Crystal record: EuCu3Al7 (R-3c)

The starting structure is that of ErAu3Al7 (R-3c), with Er replaced by Eu, and Au replaced by Cu.

VASP relaxed the atoms and the lattice in PBE+U, with PBE PAW potentials (Al, Cu, Eu), a 520 eV cutoff, Gaussian smearing of 0.1 eV, U = 6 eV on Eu f and 4×4×4 k-points along the computed cell's own vectors. The spins are collinear and spin–orbit coupling is left out, so no moment has an orbital part. An atom's moment is the part within a sphere round it, so the atoms' moments needn't add up to the cell's. In a test, a search of spin orders like the one below ended with antiparallel spins for three in four known antiferromagnets, and with parallel ones for seven in eight ferromagnets.

Computing times, on virtual CPUs of a shared server
Method | k-points | Work | Runs | Total CPU time
PBE+U (VASP) | 4×4×4 | 1 cell of 22 atoms, relaxed | 3 | 14 h
A total includes any relaxation, mostly from another method's geometry, and further runs for band edges, spin states, other properties or references, whose cells and meshes can differ.

The PBE+U formation energy is against the pure elements, each relaxed by the same method, and has no fitted corrections. In a test on known compounds, such values lay typically 0.05 eV per atom from measured enthalpies, and over 0.18 in one case of ten. It doesn't show whether the crystal is stable against other compounds.

Net spin moment of the 22-atom cell: PBE+U gives 14.49 μB
Formation energy: PBE+U gives −0.227 eV/atom
Volume: PBE+U gives 16.96 Å³ per atom

In PBE+U the state given has parallel spins, and no gap or one of under 0.1 eV. Its spins started with sizes of 7 μB on Eu. The crystal was first relaxed from a start with parallel spins, and one other pattern of signs was then tried at that geometry. The first state is the one given. The other had antiparallel spins that cancel, and lay 8 meV per atom of Eu above it. So small a difference leaves the true order open. The relaxation kept the symmetry of the atoms and their starting spins. Any distortions of under 0.02 Å were then averaged out.

The crystal is trigonal, R-3c (No. 167, hexagonal axes), with a = 7.859 Å, c = 20.921 Å. These and the sites are of the conventional cell, and the computed one has 22 atoms.

Element | Site | Position | Spin moment in PBE+U (μB)
Al | 36f | 0.2025, 0.2126, 0.1376 | 0.00
Al | 6a | 0, 0, 1/4 | 0.00
Cu | 18e | 0, 0.6762, 1/4 | 0.00
Eu | 6b | 0, 0, 0 | 6.70